Relaxed structures: ZnSiN2

Films of ZnSiN2 with (11-20) faces were cut to different thicknesses. Each has the bulk's composition, and bare surfaces. Indices refer to the conventional cell of the ordered crystal (P3m1). The in-plane lattice was held at the bulk's, and all atoms relaxed.

The (11-20) surface of ZnSiN2 (P3m1), 6.1 Å film, relaxed in PBE (VASP):
16
Lattice="5.271 0 0 0 5.3225 0 0 0 17.6085" pbc="T T F"
N 1.731 0.843 6.211
Zn 2.671 2.502 6.602
Si 0.215 1.118 6.781
N 4.632 2.591 6.766
Zn 2.578 0.008 7.887
N 4.74 0.015 7.993
N 1.778 3.534 8.025
Si 0.081 3.583 7.985
Si 0.081 0.921 9.623
N 1.778 0.873 9.584
N 4.74 2.676 9.616
Zn 2.578 2.669 9.721
Si 0.215 3.78 10.828
N 4.632 5.252 10.843
Zn 2.671 5.163 11.007
N 1.731 3.504 11.398
